Relaxed structures: Ge9Si

In Ge9Si, one Ge atom in 45 (site 4 of 9) was replaced by Ga, In or Sb. All runs used one cell of 50 atoms, in which the atoms and the lattice relaxed.

Ge9Si (Cm), relaxed in r2SCAN:
{"group": "Cm", "cell": {"a": 13.245, "b": 3.994, "c": 9.781, "beta": 119.49}, "sites": [["Ge", "2a", 0.0993, 0.5, 0.1477], ["Ge", "2a", 0.1006, 0.5, 0.3993], ["Ge", "2a", 0.1966, 0, 0.7992], ["Ge", "2a", 0.2008, 0, 0.5508], ["Ge", "2a", 0.2992, 0.5, 0.9491], ["Ge", "2a", 0.3006, 0.5, 0.2009], ["Ge", "2a", 0.4008, 0, 0.3523], ["Ge", "2a", 0.403, 0, 0.6052], ["Ge", "2a", 0.4992, 0.5, 0.9954], ["Si", "2a", 0.4999, 0.5, 0.75]]}

Ge9Si (Cm), relaxed in PBEsol:
{"group": "Cm", "cell": {"a": 13.241, "b": 3.993, "c": 9.778, "beta": 119.49}, "sites": [["Ge", "2a", 0.0993, 0.5, 0.1475], ["Ge", "2a", 0.1006, 0.5, 0.3992], ["Ge", "2a", 0.1965, 0, 0.7992], ["Ge", "2a", 0.2009, 0, 0.5509], ["Ge", "2a", 0.2991, 0.5, 0.9491], ["Ge", "2a", 0.3007, 0.5, 0.201], ["Ge", "2a", 0.4009, 0, 0.3526], ["Ge", "2a", 0.4031, 0, 0.6055], ["Ge", "2a", 0.4991, 0.5, 0.9951], ["Si", "2a", 0.4998, 0.5, 0.75]]}

Ge9Si (Cm), relaxed in HSE06:
{"group": "Cm", "cell": {"a": 13.269, "b": 4.001, "c": 9.8, "beta": 119.49}, "sites": [["Ge", "2a", 0.0009, 0, 0.0047], ["Ge", "2a", 0.097, 0.5, 0.3947], ["Ge", "2a", 0.0991, 0.5, 0.6475], ["Ge", "2a", 0.1993, 0, 0.799], ["Ge", "2a", 0.2009, 0, 0.0509], ["Ge", "2a", 0.2992, 0.5, 0.4491], ["Ge", "2a", 0.3034, 0.5, 0.2008], ["Ge", "2a", 0.3994, 0, 0.6008], ["Ge", "2a", 0.4007, 0, 0.8524], ["Si", "2a", 0.0002, 0, 0.25]]}

Ga substituting for Ge (site 4 of 9) in Ge9Si (Cm), 1 in 45, relaxed in r2SCAN:
50
Lattice="4.8115 0 -8.5096 -8.436 0 -8.5186 -6.6238 9.9835 -0.0045" pbc="T T T"
Ge -3.63 0.003 -16.981
Ge -7.838 5.997 -16.598
Ge -7.2 3.999 -15.327
Si -4.836 0.012 -14.893
Si -4.836 3.981 -14.893
Ge -4.222 1.997 -13.671
Ga -1.831 1.997 -13.207
Ge -8.44 7.991 -13.191
Ge -1.228 0.021 -11.927
Ge -1.228 3.972 -11.927
Ge -7.846 5.982 -11.919
Ge -5.429 1.997 -11.533
Ge -5.424 5.988 -11.519
Ge -5.442 9.973 -11.511
Ge -4.82 0.003 -10.234
Ge -4.82 3.991 -10.234
Ge -11.445 5.994 -10.229
Ge -4.821 7.983 -10.224
Ge -9.047 1.997 -9.771
Ge -2.405 4.004 -9.78
Ge -9.037 5.989 -9.772
Ge -2.413 7.988 -9.767
Ge -9.029 9.973 -9.785
Ge -1.819 1.997 -8.485
Ge -8.442 3.991 -8.471
Ge -1.827 5.993 -8.467
Ge -8.451 7.984 -8.471
Ge -6.007 0.016 -8.088
Ge 0.605 1.997 -8.085
Ge -6.007 3.978 -8.088
Ge -6.025 7.98 -8.084
Ge -5.388 1.997 -6.787
Ge -5.387 5.982 -6.803
Ge -12.011 7.994 -6.808
Ge -5.388 9.978 -6.813
Si -3.02 1.997 -6.403
Si -3.016 5.993 -6.378
Si -9.64 7.984 -6.383
Ge -2.433 0.005 -5.152
Ge -2.433 3.989 -5.152
Ge -9.044 5.983 -5.16
Ge -2.42 7.994 -5.156
Ge -0.014 0.005 -4.69
Ge -0.014 3.988 -4.69
Ge -6.627 5.986 -4.676
Ge 0.586 1.997 -3.392
Ge -6.034 7.995 -3.405
Ge -3.63 4.004 -2.997
Ge -3.612 7.989 -3.005
Ge -3.019 1.997 -1.722

Ga substituting for Ge (site 4 of 9) in Ge9Si (Cm), 1 in 45, relaxed in PBEsol:
50
Lattice="4.8096 0 -8.5071 -8.4345 0 -8.5171 -6.622 9.9803 -0.005" pbc="T T T"
Ge -3.63 0.002 -16.974
Ge -7.837 5.995 -16.594
Ge -7.198 3.998 -15.324
Si -4.836 0.012 -14.889
Si -4.836 3.98 -14.889
Ge -4.219 1.996 -13.67
Ga -1.832 1.996 -13.205
Ge -8.439 7.989 -13.188
Ge -1.231 0.024 -11.925
Ge -1.231 3.968 -11.925
Ge -7.845 5.98 -11.916
Ge -5.428 1.996 -11.534
Ge -5.423 5.986 -11.519
Ge -5.443 9.969 -11.51
Ge -4.82 0.003 -10.233
Ge -4.82 3.989 -10.233
Ge -11.443 5.992 -10.228
Ge -4.821 7.98 -10.223
Ge -9.046 1.996 -9.767
Ge -2.405 4.003 -9.777
Ge -9.035 5.987 -9.769
Ge -2.413 7.986 -9.764
Ge -9.027 9.97 -9.782
Ge -1.819 1.996 -8.482
Ge -8.44 3.99 -8.467
Ge -1.828 5.991 -8.462
Ge -8.45 7.982 -8.467
Ge -6.005 0.016 -8.086
Ge 0.604 1.996 -8.083
Ge -6.005 3.976 -8.086
Ge -6.025 7.977 -8.082
Ge -5.387 1.996 -6.783
Ge -5.385 5.98 -6.802
Ge -12.007 7.993 -6.807
Ge -5.385 9.975 -6.812
Si -3.02 1.996 -6.402
Si -3.016 5.991 -6.376
Si -9.638 7.982 -6.381
Ge -2.434 0.006 -5.152
Ge -2.434 3.987 -5.152
Ge -9.042 5.981 -5.162
Ge -2.42 7.992 -5.157
Ge -0.015 0.006 -4.69
Ge -0.015 3.986 -4.69
Ge -6.626 5.984 -4.675
Ge 0.584 1.996 -3.39
Ge -6.033 7.993 -3.404
Ge -3.63 4.003 -2.998
Ge -3.611 7.987 -3.007
Ge -3.018 1.996 -1.723

Ga substituting for Ge (site 4 of 9) in Ge9Si (Cm), 1 in 45, relaxed in HSE06:
50
Lattice="4.8257 0 -8.5334 -8.4503 0 -8.5364 -6.638 9.9993 -0.0015" pbc="T T T"
Ge -3.63 0.003 -17.02
Ge -7.846 6.007 -16.637
Ge -7.208 4.005 -15.362
Si -4.841 3.988 -14.931
Ge -4.228 2 -13.705
Ga -1.828 2 -13.242
Ge -8.452 8.002 -13.221
Ge -1.225 0.018 -11.952
Ge -1.225 3.982 -11.952
Ge -7.858 5.991 -11.945
Ge -5.437 2 -11.563
Ge -5.43 5.997 -11.547
Ge -5.448 9.988 -11.539
Ge -4.826 0.003 -10.258
Ge -4.826 3.997 -10.258
Ge -11.465 6.003 -10.249
Ge -4.827 7.996 -10.248
Ge -9.063 2 -9.792
Ge -2.407 4.011 -9.803
Ge -9.052 5.998 -9.792
Ge -2.414 8.001 -9.79
Ge -9.045 9.988 -9.804
Ge -1.818 2 -8.504
Ge -8.456 3.997 -8.487
Ge -1.828 6.002 -8.485
Ge -8.466 7.997 -8.487
Ge -6.016 0.016 -8.108
Ge 0.61 2 -8.107
Ge -6.016 3.984 -8.108
Ge -6.034 7.992 -8.102
Ge -5.393 2 -6.804
Ge -5.395 5.991 -6.818
Ge -12.033 8.007 -6.819
Ge -5.396 9.994 -6.827
Si 3.609 0.012 -6.394
Si -3.022 2 -6.421
Si -3.019 6.002 -6.393
Si -9.657 7.997 -6.394
Ge -2.437 0.005 -5.164
Ge -2.437 3.994 -5.164
Ge -9.062 5.992 -5.17
Ge -2.424 8.007 -5.169
Ge -0.013 0.006 -4.704
Ge -0.013 3.994 -4.704
Ge -6.64 5.997 -4.687
Ge 0.588 2 -3.399
Ge -6.046 8.008 -3.41
Ge -3.636 4.011 -3.004
Ge -3.618 8.002 -3.013
Ge -3.024 2 -1.724

In substituting for Ge (site 4 of 9) in Ge9Si (Cm), 1 in 45, relaxed in r2SCAN:
50
Lattice="4.8261 0 -8.536 -8.4627 0 -8.5456 -6.6444 10.0144 -0.0048" pbc="T T T"
Ge -3.644 0.006 -17.034
Ge -7.869 6.023 -16.654
Ge -7.239 4.022 -15.385
Si -4.877 4.008 -14.953
Ge -4.367 2.003 -13.74
In -1.839 2.003 -13.252
Ge -8.467 7.983 -13.232
Ge -7.871 5.98 -11.955
Ge -7.844 9.929 -11.901
Ge -5.474 2.003 -11.558
Ge -5.442 6.013 -11.563
Ge -5.435 9.988 -11.534
Ge -4.832 4.015 -10.286
Ge -11.466 6.023 -10.252
Ge -11.476 10.005 -10.29
Ge -4.822 7.997 -10.247
Ge -2.416 4.033 -9.784
Ge -9.058 6.008 -9.798
Ge -2.414 8.012 -9.793
Ge -9.061 9.987 -9.788
Ge -1.802 2.003 -8.521
Ge -8.47 3.999 -8.498
Ge -1.836 6.024 -8.476
Ge -8.48 7.996 -8.48
Ge -6.022 -0.001 -8.14
Ge 0.618 2.003 -8.113
Ge -6.022 4.006 -8.14
Ge -6.051 7.997 -8.113
Ge -5.338 2.003 -6.925
Ge -5.402 6.001 -6.822
Ge -12.046 8.019 -6.827
Ge -5.421 9.998 -6.844
Si -3.001 2.003 -6.438
Si -3.026 6.018 -6.39
Si -9.671 8.002 -6.395
Si -3.059 10.012 -6.413
Ge -2.443 0.002 -5.169
Ge -2.443 4.004 -5.169
Ge -9.074 5.999 -5.174
Ge -2.429 8.021 -5.169
Ge -0.016 0.014 -4.707
Ge -0.016 3.991 -4.707
Ge -6.649 6.037 -4.691
Ge 0.569 2.003 -3.395
Ge -6.025 4.091 -3.36
Ge -6.053 8.04 -3.415
Ge -3.617 4.033 -2.993
Ge -3.624 8.007 -3.022
Ge -3.031 2.003 -1.727
Ge -0.622 2.003 -1.254

In substituting for Ge (site 4 of 9) in Ge9Si (Cm), 1 in 45, relaxed in PBEsol:
50
Lattice="4.8238 0 -8.5325 -8.4603 0 -8.543 -6.642 10.0102 -0.0053" pbc="T T T"
Ge -3.643 0.006 -17.025
Ge -7.868 6.021 -16.648
Ge -7.236 4.022 -15.38
Si -4.876 4.007 -14.948
Ge -4.364 2.002 -13.736
In -1.842 2.002 -13.25
Ge -8.465 7.981 -13.228
Ge -7.87 5.977 -11.951
Ge -7.844 9.93 -11.899
Ge -5.473 2.002 -11.554
Ge -5.441 6.011 -11.561
Ge -5.434 9.983 -11.531
Ge -4.831 4.013 -10.283
Ge -11.473 10.001 -10.288
Ge -11.463 6.021 -10.249
Ge -4.821 7.994 -10.244
Ge -2.417 4.031 -9.778
Ge -9.055 6.006 -9.793
Ge -2.413 8.008 -9.788
Ge -9.059 9.983 -9.784
Ge -1.802 2.002 -8.516
Ge -8.467 3.998 -8.493
Ge -1.837 6.021 -8.47
Ge -8.479 7.993 -8.475
Ge -6.019 -0.001 -8.137
Ge 0.618 2.002 -8.11
Ge -6.019 4.005 -8.137
Ge -6.05 7.993 -8.11
Ge -5.337 2.002 -6.919
Ge -5.399 5.998 -6.82
Ge -12.041 8.016 -6.825
Ge -5.418 9.993 -6.842
Si -2.999 2.002 -6.435
Si -3.026 6.015 -6.386
Si -9.668 7.999 -6.391
Si -3.058 10.007 -6.41
Ge -2.443 0.003 -5.169
Ge -2.443 4.001 -5.169
Ge -9.07 5.996 -5.175
Ge -2.428 8.018 -5.17
Ge -0.017 0.015 -4.706
Ge -0.017 3.989 -4.706
Ge -6.647 6.034 -4.69
Ge 0.568 2.002 -3.392
Ge -6.025 4.084 -3.361
Ge -6.052 8.037 -3.414
Ge -3.615 4.031 -2.994
Ge -3.622 8.003 -3.023
Ge -3.03 2.002 -1.728
Ge -0.623 2.002 -1.251

In substituting for Ge (site 4 of 9) in Ge9Si (Cm), 1 in 45, relaxed in HSE06:
50
Lattice="4.84 0 -8.5625 -8.4762 0 -8.566 -6.6581 10.023 -0.0018" pbc="T T T"
Ge -3.644 0.006 -17.079
Ge -7.877 6.028 -16.699
Ge -7.246 4.025 -15.423
Si -4.88 4.012 -14.997
Ge -4.367 2.005 -13.777
In -1.837 2.005 -13.29
Ge -8.479 7.992 -13.269
Ge -7.882 5.986 -11.984
Ge -7.854 9.938 -11.927
Ge -5.481 2.005 -11.592
Ge -5.448 6.018 -11.596
Ge -5.439 9.997 -11.566
Ge -4.838 4.017 -10.312
Ge -11.486 6.029 -10.275
Ge -4.828 8.003 -10.273
Ge -11.496 10.015 -10.313
Ge -2.418 4.036 -9.81
Ge -9.072 6.014 -9.822
Ge -2.414 8.018 -9.82
Ge -9.076 9.996 -9.812
Ge -1.803 2.005 -8.54
Ge -8.484 4.003 -8.516
Ge -1.836 6.029 -8.496
Ge -8.494 8.003 -8.498
Ge -6.03 0 -8.162
Ge -6.03 4.01 -8.162
Ge 0.623 2.005 -8.138
Ge -6.059 8.004 -8.134
Ge -5.346 2.005 -6.938
Ge -5.428 10.007 -6.859
Ge -5.409 6.006 -6.839
Ge -12.067 8.027 -6.84
Si -3.003 2.005 -6.456
Si -3.029 6.023 -6.407
Si -9.688 8.01 -6.409
Si -3.062 10.02 -6.432
Ge -2.445 0.002 -5.182
Ge -2.445 4.007 -5.182
Ge -9.091 6.003 -5.185
Ge -2.433 8.029 -5.183
Ge -0.015 0.014 -4.723
Ge -0.015 3.995 -4.723
Ge -6.661 6.04 -4.705
Ge 0.571 2.005 -3.403
Ge -6.035 4.094 -3.362
Ge -6.064 8.046 -3.42
Ge -3.621 4.036 -3.002
Ge -3.63 8.014 -3.031
Ge -3.036 2.005 -1.728
Ge -0.623 2.005 -1.258

Sb substituting for Ge (site 4 of 9) in Ge9Si (Cm), 1 in 45, relaxed in r2SCAN:
50
Lattice="4.8443 0 -8.5553 -8.4725 0 -8.5524 -6.6584 10.0386 0.0015" pbc="T T T"
Ge -3.647 0.002 -17.073
Ge -7.862 6.026 -16.675
Ge -7.231 4.023 -15.395
Si -4.859 4.043 -14.989
Ge -4.418 2.008 -13.76
Sb -1.816 2.008 -13.266
Ge -8.484 7.99 -13.28
Ge -7.878 6.006 -11.965
Ge -7.832 9.896 -11.878
Ge -5.449 6.033 -11.574
Ge -5.403 10.029 -11.555
Ge -5.479 2.008 -11.539
Ge 1.814 2.008 -10.265
Ge -4.845 4.031 -10.289
Ge -11.492 6.033 -10.262
Ge -4.833 8.021 -10.263
Ge -11.504 10.023 -10.287
Ge -9.088 2.008 -9.815
Ge -2.437 4.027 -9.778
Ge -9.076 6.026 -9.813
Ge -2.418 8.028 -9.814
Ge -9.095 10.027 -9.776
Ge -1.804 2.008 -8.515
Ge -8.491 4.013 -8.518
Ge -1.825 6.037 -8.498
Ge -8.483 8.017 -8.497
Ge 0.626 2.008 -8.117
Ge -6.05 4.048 -8.145
Ge -6.048 8.028 -8.121
Ge -12.708 10.006 -8.144
Ge -5.319 2.008 -6.989
Ge -5.396 6.03 -6.836
Ge -12.054 8.024 -6.835
Ge -5.417 10.031 -6.842
Si -2.984 2.008 -6.416
Si -3.022 6.028 -6.41
Si -9.681 8.026 -6.409
Si -3.045 10.011 -6.435
Ge -2.431 4.023 -5.181
Ge -9.1 6.026 -5.172
Ge -2.442 8.028 -5.173
Ge -9.09 10.031 -5.18
Ge -0.005 0.005 -4.714
Ge -0.005 4.01 -4.714
Ge -6.67 6.064 -4.726
Ge 0.574 2.008 -3.414
Ge -6.064 8.048 -3.411
Ge -6.018 4.158 -3.324
Ge -3.589 4.025 -3.002
Ge -3.635 8.021 -3.02

Sb substituting for Ge (site 4 of 9) in Ge9Si (Cm), 1 in 45, relaxed in PBEsol:
50
Lattice="4.8415 0 -8.5503 -8.4678 0 -8.5476 -6.6546 10.0347 0.0014" pbc="T T T"
Ge -3.645 0.002 -17.063
Ge -7.857 6.023 -16.665
Ge -7.225 4.021 -15.385
Si -4.855 4.043 -14.981
Ge -4.416 2.007 -13.754
Sb -1.814 2.007 -13.259
Ge -8.481 7.987 -13.275
Ge -7.875 6.004 -11.957
Ge -7.829 9.891 -11.87
Ge -5.447 6.032 -11.569
Ge -5.399 10.027 -11.552
Ge -5.474 2.007 -11.532
Ge 1.812 2.007 -10.259
Ge -4.844 4.03 -10.283
Ge -11.486 6.03 -10.256
Ge -4.832 8.018 -10.258
Ge -11.499 10.019 -10.281
Ge -9.083 2.007 -9.809
Ge -2.438 4.024 -9.769
Ge -9.071 6.024 -9.806
Ge -2.417 8.024 -9.807
Ge -9.092 10.025 -9.768
Ge -1.803 2.007 -8.507
Ge -8.487 4.012 -8.512
Ge -1.824 6.034 -8.493
Ge -8.478 8.014 -8.491
Ge 0.627 2.007 -8.11
Ge -6.048 4.048 -8.139
Ge -6.044 8.025 -8.116
Ge -12.702 10 -8.138
Ge -5.314 2.007 -6.987
Ge -5.39 6.028 -6.832
Ge -12.045 8.02 -6.831
Ge -5.412 10.027 -6.836
Si -2.982 2.007 -6.41
Si -3.02 6.026 -6.407
Si -9.675 8.023 -6.405
Si -3.041 10.006 -6.432
Ge -2.43 4.022 -5.181
Ge -9.096 6.024 -5.171
Ge -2.441 8.025 -5.172
Ge -9.084 10.027 -5.179
Ge -0.005 0.005 -4.711
Ge -0.005 4.009 -4.711
Ge -6.668 6.062 -4.726
Ge 0.574 2.007 -3.412
Ge -6.062 8.044 -3.408
Ge -6.015 4.158 -3.321
Ge -3.586 4.022 -3.003
Ge -3.634 8.017 -3.02

Sb substituting for Ge (site 4 of 9) in Ge9Si (Cm), 1 in 45, relaxed in HSE06:
50
Lattice="4.8458 0 -8.57 -8.4847 0 -8.5726 -6.6653 10.0526 -0.0013" pbc="T T T"
Ge -3.659 0.002 -17.107
Ge -7.875 6.034 -16.71
Ge -7.243 4.028 -15.428
Si -4.869 4.048 -15.02
Ge -4.426 2.011 -13.791
Sb -1.825 2.011 -13.289
Ge -8.497 8.003 -13.311
Ge -7.893 6.016 -11.99
Ge -7.846 9.913 -11.905
Ge -5.487 2.011 -11.565
Ge -5.46 6.041 -11.599
Ge -5.413 10.043 -11.582
Ge -4.854 4.036 -10.312
Ge -11.508 6.041 -10.288
Ge -4.843 8.032 -10.287
Ge -11.519 10.038 -10.313
Ge -9.1 2.011 -9.836
Ge -2.444 4.031 -9.796
Ge -9.091 6.035 -9.832
Ge -2.426 8.039 -9.831
Ge -9.109 10.042 -9.797
Ge -1.812 2.011 -8.53
Ge -8.504 4.019 -8.537
Ge -1.831 6.045 -8.516
Ge -8.496 8.029 -8.517
Ge -6.059 4.054 -8.163
Ge -12.724 10.02 -8.164
Ge 0.625 2.011 -8.132
Ge -6.056 8.04 -8.139
Ge -5.33 2.011 -7
Ge -5.403 6.039 -6.854
Ge -12.068 8.035 -6.855
Ge -5.423 10.046 -6.857
Si -2.991 2.011 -6.427
Si -3.029 6.037 -6.424
Si -9.694 8.037 -6.425
Si -3.05 10.025 -6.449
Ge -2.436 4.028 -5.194
Ge -9.112 6.034 -5.188
Ge -2.447 8.04 -5.187
Ge -9.102 10.045 -5.195
Ge -0.007 0.005 -4.723
Ge -0.007 4.016 -4.723
Ge -6.678 6.07 -4.739
Ge 0.574 2.011 -3.421
Ge -6.073 8.057 -3.419
Ge -6.026 4.161 -3.334
Ge -3.594 4.03 -3.011
Ge -3.64 8.032 -3.028
Ge -3.033 2.011 -1.718
